Relaxed structures: ZrNbZn6

In ZrNbZn6, every Zn atom was replaced by Al, Ag or Hg. Each began in the structure of ZrNbZn6, and the atoms and the lattice relaxed within its symmetry.

ZrNbAl6 (Amm2), relaxed in PBEsol:
{"group": "Amm2", "cell": {"a": 8.032, "b": 5.679, "c": 17.075}, "sites": [["Al", "2a", 0, 0, 0.1673], ["Al", "2a", 0, 0, 0.5013], ["Al", "2a", 0, 0, 0.8306], ["Al", "2b", 0.5, 0, 0.1695], ["Al", "2b", 0.5, 0, 0.5007], ["Al", "2b", 0.5, 0, 0.8304], ["Al", "8f", 0.2503, 0.2498, 0.5854], ["Al", "8f", 0.2526, 0.2493, 0.9153], ["Al", "8f", 0.2541, 0.2491, 0.7493], ["Nb", "2a", 0, 0, 0.665], ["Nb", "2b", 0.5, 0, 0.3372], ["Nb", "2b", 0.5, 0, 0.6641], ["Zr", "2a", 0, 0, 0.3343], ["Zr", "2a", 0, 0, 0.9994], ["Zr", "2b", 0.5, 0, 0.9999]]}

ZrNbAg6 (Amm2), unstable to distortion according to a learned potential, relaxed in PBEsol:
{"group": "Amm2", "cell": {"a": 5.644, "b": 6.771, "c": 22.042}, "sites": [["Ag", "2a", 0, 0, 0.1812], ["Ag", "2a", 0, 0, 0.5129], ["Ag", "2a", 0, 0, 0.8466], ["Ag", "2b", 0.5, 0, 0.1813], ["Ag", "2b", 0.5, 0, 0.5139], ["Ag", "2b", 0.5, 0, 0.847], ["Ag", "8f", 0.2502, 0.2022, 0.4145], ["Ag", "8f", 0.2517, 0.2062, 0.7512], ["Ag", "8f", 0.2523, 0.2047, 0.085], ["Nb", "2a", 0, 0, 0.3185], ["Nb", "2b", 0.5, 0, 0.3182], ["Nb", "2b", 0.5, 0, 0.6537], ["Zr", "2a", 0, 0, 0.6527], ["Zr", "2a", 0, 0, 0.9858], ["Zr", "2b", 0.5, 0, 0.9857]]}

ZrNbHg6 (Amm2), relaxed in PBEsol:
{"group": "Amm2", "cell": {"a": 8.579, "b": 6.119, "c": 18.346}, "sites": [["Hg", "2a", 0, 0, 0.1667], ["Hg", "2a", 0, 0, 0.5014], ["Hg", "2a", 0, 0, 0.8319], ["Hg", "2b", 0.5, 0, 0.1683], ["Hg", "2b", 0.5, 0, 0.5002], ["Hg", "2b", 0.5, 0, 0.8317], ["Hg", "8f", 0.2487, 0.2469, 0.5847], ["Hg", "8f", 0.2524, 0.2484, 0.7493], ["Hg", "8f", 0.2535, 0.2484, 0.416], ["Nb", "2a", 0, 0, 0.6692], ["Nb", "2b", 0.5, 0, 0.3325], ["Nb", "2b", 0.5, 0, 0.6646], ["Zr", "2a", 0, 0, 0.3331], ["Zr", "2a", 0, 0, 0.9981], ["Zr", "2b", 0.5, 0, 0.0026]]}

ZrNbAl6 (Amm2), held on the lattice of ZrNbZn6, relaxed in r2SCAN:
{"group": "Amm2", "cell": {"a": 7.872, "b": 5.636, "c": 16.878}, "sites": [["Al", "2a", 0, 0, 0.1674], ["Al", "2a", 0, 0, 0.5012], ["Al", "2a", 0, 0, 0.8309], ["Al", "2b", 0.5, 0, 0.1691], ["Al", "2b", 0.5, 0, 0.5006], ["Al", "2b", 0.5, 0, 0.8307], ["Al", "8f", 0.2504, 0.2498, 0.0854], ["Al", "8f", 0.2526, 0.249, 0.9153], ["Al", "8f", 0.2536, 0.2493, 0.7493], ["Nb", "2a", 0, 0, 0.6652], ["Nb", "2b", 0.5, 0, 0.3364], ["Nb", "2b", 0.5, 0, 0.6646], ["Zr", "2a", 0, 0, 0.3343], ["Zr", "2a", 0, 0, 0.9995], ["Zr", "2b", 0.5, 0, 0.9999]]}

ZrNbAl6 (Amm2), held on the lattice of ZrNbZn6, relaxed in PBEsol:
{"group": "Amm2", "cell": {"a": 7.825, "b": 5.594, "c": 16.759}, "sites": [["Al", "2a", 0, 0, 0.1673], ["Al", "2a", 0, 0, 0.5011], ["Al", "2a", 0, 0, 0.831], ["Al", "2b", 0.5, 0, 0.1691], ["Al", "2b", 0.5, 0, 0.5006], ["Al", "2b", 0.5, 0, 0.8308], ["Al", "8f", 0.2503, 0.2499, 0.5852], ["Al", "8f", 0.2524, 0.2494, 0.9155], ["Al", "8f", 0.2537, 0.2493, 0.7494], ["Nb", "2a", 0, 0, 0.6653], ["Nb", "2b", 0.5, 0, 0.3366], ["Nb", "2b", 0.5, 0, 0.6644], ["Zr", "2a", 0, 0, 0.3342], ["Zr", "2a", 0, 0, 0.9995], ["Zr", "2b", 0.5, 0, 0]]}
